Relaxed structures: Cs2AuH5

Biaxial strain was applied to Cs2AuH5 in the (001) plane. Positive strain is tensile. Indices refer to the conventional cell of the ordered crystal (I4mm). The atoms and the rest of the lattice relaxed, so that the only stress is the imposed one.

Cs2AuH5 (I4mm), relaxed in HSE06 (our DFT code):
{"group": "I4mm", "cell": {"a": 6.316, "c": 9.47}, "sites": [["Au", "2a", 0, 0, 0.2384], ["Cs", "4b", 0, 0.5, 0.4999], ["H", "2a", 0, 0, 0.0331], ["H", "8c", 0.1823, 0.1823, 0.2545]]}

Cs2AuH5 (I4mm), relaxed in PBEsol (VASP):
{"group": "I4mm", "cell": {"a": 6.189, "c": 9.266}, "sites": [["Au", "2a", 0, 0, 0.2372], ["Cs", "4b", 0, 0.5, 0.0005], ["H", "2a", 0, 0, 0.0332], ["H", "8c", 0.1867, 0.1867, 0.2545]]}

Cs2AuH5 (I4mm), relaxed in PBEsol+D4 (our DFT code):
{"group": "I4mm", "cell": {"a": 6.109, "c": 9.194}, "sites": [["Au", "2a", 0, 0, 0.2379], ["Cs", "4b", 0, 0.5, 0.0006], ["H", "2a", 0, 0, 0.0315], ["H", "8c", 0.1892, 0.1892, 0.2547]]}

Cs2AuH5 (I4mm), relaxed in MS2 (GPAW):
{"group": "I4mm", "cell": {"a": 6.266, "c": 9.386}, "sites": [["Au", "2a", 0, 0, 0.239], ["Cs", "4b", 0, 0.5, 0.0004], ["H", "2a", 0, 0, 0.031], ["H", "8c", 0.1856, 0.1856, 0.2546]]}

Cs2AuH5 (I4mm), relaxed in optB88-vdW (SIESTA):
{"group": "I4mm", "cell": {"a": 6.175, "c": 9.305}, "sites": [["Au", "2a", 0, 0, 0.2415], ["Cs", "4b", 0, 0.5, 0.0019], ["H", "2a", 0, 0, 0.0217], ["H", "8c", 0.1892, 0.1892, 0.2556]]}

Cs2AuH5 (I4mm), -1% biaxial strain in the (001) plane, relaxed in HSE06 (our DFT code):
{"group": "I4mm", "cell": {"a": 6.253, "c": 9.555}, "sites": [["Au", "2a", 0, 0, 0.2386], ["Cs", "4b", 0, 0.5, 0.4993], ["H", "2a", 0, 0, 0.035], ["H", "8c", 0.1842, 0.1842, 0.2543]]}

Cs2AuH5 (I4mm), -1% biaxial strain in the (001) plane, relaxed in PBEsol (VASP):
{"group": "I4mm", "cell": {"a": 6.127, "c": 9.359}, "sites": [["Au", "2a", 0, 0, 0.2374], ["Cs", "4b", 0, 0.5, 0.4998], ["H", "2a", 0, 0, 0.0353], ["H", "8c", 0.1886, 0.1886, 0.2543]]}

Cs2AuH5 (I4mm), -1% biaxial strain in the (001) plane, relaxed in r2SCAN (our DFT code):
{"group": "I4mm", "cell": {"a": 6.215, "c": 9.505}, "sites": [["Au", "2a", 0, 0, 0.239], ["Cs", "4b", 0, 0.5, 0.4998], ["H", "2a", 0, 0, 0.0352], ["H", "8c", 0.1854, 0.1854, 0.2539]]}

Cs2AuH5 (I4mm), -1% biaxial strain in the (001) plane, relaxed in PBEsol+D4 (our DFT code):
{"group": "I4mm", "cell": {"a": 6.048, "c": 9.29}, "sites": [["Au", "2a", 0, 0, 0.2381], ["Cs", "4b", 0, 0.5, 0.4999], ["H", "2a", 0, 0, 0.0337], ["H", "8c", 0.1911, 0.1911, 0.2545]]}

Cs2AuH5 (I4mm), -1% biaxial strain in the (001) plane, relaxed in MS2 (GPAW):
{"group": "I4mm", "cell": {"a": 6.203, "c": 9.476}, "sites": [["Au", "2a", 0, 0, 0.2392], ["Cs", "4b", 0, 0.5, 0.4998], ["H", "2a", 0, 0, 0.033], ["H", "8c", 0.1875, 0.1875, 0.2544]]}

Cs2AuH5 (I4mm), -1% biaxial strain in the (001) plane, relaxed in optB88-vdW (SIESTA):
{"group": "I4mm", "cell": {"a": 6.113, "c": 9.404}, "sites": [["Au", "2a", 0, 0, 0.2417], ["Cs", "4b", 0, 0.5, 0.0012], ["H", "2a", 0, 0, 0.0244], ["H", "8c", 0.1911, 0.1911, 0.2552]]}

Cs2AuH5 (I4mm), -2% biaxial strain in the (001) plane, relaxed in HSE06 (our DFT code):
{"group": "I4mm", "cell": {"a": 6.19, "c": 9.64}, "sites": [["Au", "2a", 0, 0, 0.2388], ["Cs", "4b", 0, 0.5, 0.4988], ["H", "2a", 0, 0, 0.0368], ["H", "8c", 0.1861, 0.1861, 0.254]]}

Cs2AuH5 (I4mm), -2% biaxial strain in the (001) plane, relaxed in PBEsol (VASP):
{"group": "I4mm", "cell": {"a": 6.066, "c": 9.451}, "sites": [["Au", "2a", 0, 0, 0.2377], ["Cs", "4b", 0, 0.5, 0.4991], ["H", "2a", 0, 0, 0.0374], ["H", "8c", 0.1905, 0.1905, 0.254]]}

Cs2AuH5 (I4mm), -2% biaxial strain in the (001) plane, relaxed in r2SCAN (our DFT code):
{"group": "I4mm", "cell": {"a": 6.152, "c": 9.598}, "sites": [["Au", "2a", 0, 0, 0.2392], ["Cs", "4b", 0, 0.5, 0.4992], ["H", "2a", 0, 0, 0.0372], ["H", "8c", 0.1873, 0.1873, 0.2536]]}

Cs2AuH5 (I4mm), -2% biaxial strain in the (001) plane, relaxed in PBEsol+D4 (our DFT code):
{"group": "I4mm", "cell": {"a": 5.987, "c": 9.387}, "sites": [["Au", "2a", 0, 0, 0.2384], ["Cs", "4b", 0, 0.5, 0.4991], ["H", "2a", 0, 0, 0.036], ["H", "8c", 0.1931, 0.1931, 0.2542]]}

Cs2AuH5 (I4mm), -2% biaxial strain in the (001) plane, relaxed in MS2 (GPAW):
{"group": "I4mm", "cell": {"a": 6.14, "c": 9.565}, "sites": [["Au", "2a", 0, 0, 0.2394], ["Cs", "4b", 0, 0.5, 0.4993], ["H", "2a", 0, 0, 0.035], ["H", "8c", 0.1894, 0.1894, 0.2541]]}

Cs2AuH5 (I4mm), -2% biaxial strain in the (001) plane, relaxed in optB88-vdW (SIESTA):
{"group": "I4mm", "cell": {"a": 6.052, "c": 9.504}, "sites": [["Au", "2a", 0, 0, 0.2418], ["Cs", "4b", 0, 0.5, 0.0005], ["H", "2a", 0, 0, 0.0269], ["H", "8c", 0.1931, 0.1931, 0.2549]]}

Cs2AuH5 (I4mm), -3% biaxial strain in the (001) plane, relaxed in HSE06 (our DFT code):
{"group": "I4mm", "cell": {"a": 6.126, "c": 9.726}, "sites": [["Au", "2a", 0, 0, 0.239], ["Cs", "4b", 0, 0.5, 0.4982], ["H", "2a", 0, 0, 0.0387], ["H", "8c", 0.188, 0.188, 0.2538]]}

Cs2AuH5 (I4mm), -3% biaxial strain in the (001) plane, relaxed in PBEsol (VASP):
{"group": "I4mm", "cell": {"a": 6.004, "c": 9.544}, "sites": [["Au", "2a", 0, 0, 0.2379], ["Cs", "4b", 0, 0.5, 0.4984], ["H", "2a", 0, 0, 0.0396], ["H", "8c", 0.1925, 0.1925, 0.2538]]}

Cs2AuH5 (I4mm), -3% biaxial strain in the (001) plane, relaxed in r2SCAN (our DFT code):
{"group": "I4mm", "cell": {"a": 6.09, "c": 9.69}, "sites": [["Au", "2a", 0, 0, 0.2394], ["Cs", "4b", 0, 0.5, 0.4986], ["H", "2a", 0, 0, 0.0392], ["H", "8c", 0.1893, 0.1893, 0.2534]]}

Cs2AuH5 (I4mm), -3% biaxial strain in the (001) plane, relaxed in PBEsol+D4 (our DFT code):
{"group": "I4mm", "cell": {"a": 5.926, "c": 9.483}, "sites": [["Au", "2a", 0, 0, 0.2386], ["Cs", "4b", 0, 0.5, 0.4985], ["H", "2a", 0, 0, 0.0383], ["H", "8c", 0.1951, 0.1951, 0.2539]]}

Cs2AuH5 (I4mm), -3% biaxial strain in the (001) plane, relaxed in MS2 (GPAW):
{"group": "I4mm", "cell": {"a": 6.078, "c": 9.655}, "sites": [["Au", "2a", 0, 0, 0.2396], ["Cs", "4b", 0, 0.5, 0.4986], ["H", "2a", 0, 0, 0.0371], ["H", "8c", 0.1913, 0.1913, 0.2539]]}

Cs2AuH5 (I4mm), -3% biaxial strain in the (001) plane, relaxed in optB88-vdW (SIESTA):
{"group": "I4mm", "cell": {"a": 5.99, "c": 9.6}, "sites": [["Au", "2a", 0, 0, 0.2419], ["Cs", "4b", 0, 0.5, 0.4999], ["H", "2a", 0, 0, 0.0293], ["H", "8c", 0.1951, 0.1951, 0.2546]]}

Cs2AuH5 (I4mm), -3% biaxial strain in the (001) plane, other dimensions held, relaxed in HSE06 (our DFT code):
{"group": "I4mm", "cell": {"a": 6.126, "c": 9.471}, "sites": [["Au", "2a", 0, 0, 0.2392], ["Cs", "4b", 0, 0.5, 0.4995], ["H", "2a", 0, 0, 0.0338], ["H", "8c", 0.1879, 0.1879, 0.2544]]}

Cs2AuH5 (I4mm), -3% biaxial strain in the (001) plane, other dimensions held, relaxed in PBEsol (VASP):
{"group": "I4mm", "cell": {"a": 6.004, "c": 9.266}, "sites": [["Au", "2a", 0, 0, 0.2383], ["Cs", "4b", 0, 0.5, 0.4998], ["H", "2a", 0, 0, 0.0338], ["H", "8c", 0.1924, 0.1924, 0.2544]]}

Cs2AuH5 (I4mm), -3% biaxial strain in the (001) plane, other dimensions held, relaxed in r2SCAN (our DFT code):
{"group": "I4mm", "cell": {"a": 6.09, "c": 9.412}, "sites": [["Au", "2a", 0, 0, 0.2398], ["Cs", "4b", 0, 0.5, 0.4999], ["H", "2a", 0, 0, 0.0336], ["H", "8c", 0.1892, 0.1892, 0.254]]}

Cs2AuH5 (I4mm), -3% biaxial strain in the (001) plane, other dimensions held, relaxed in PBEsol+D4 (our DFT code):
{"group": "I4mm", "cell": {"a": 5.926, "c": 9.193}, "sites": [["Au", "2a", 0, 0, 0.239], ["Cs", "4b", 0, 0.5, 0.5], ["H", "2a", 0, 0, 0.0321], ["H", "8c", 0.195, 0.195, 0.2546]]}

Cs2AuH5 (I4mm), -3% biaxial strain in the (001) plane, other dimensions held, relaxed in MS2 (GPAW):
{"group": "I4mm", "cell": {"a": 6.078, "c": 9.387}, "sites": [["Au", "2a", 0, 0, 0.2399], ["Cs", "4b", 0, 0.5, 0.5], ["H", "2a", 0, 0, 0.0317], ["H", "8c", 0.1912, 0.1912, 0.2545]]}

Cs2AuH5 (I4mm), -3% biaxial strain in the (001) plane, other dimensions held, relaxed in optB88-vdW (SIESTA):
{"group": "I4mm", "cell": {"a": 5.99, "c": 9.305}, "sites": [["Au", "2a", 0, 0, 0.2423], ["Cs", "4b", 0, 0.5, 0.0014], ["H", "2a", 0, 0, 0.023], ["H", "8c", 0.195, 0.195, 0.2553]]}
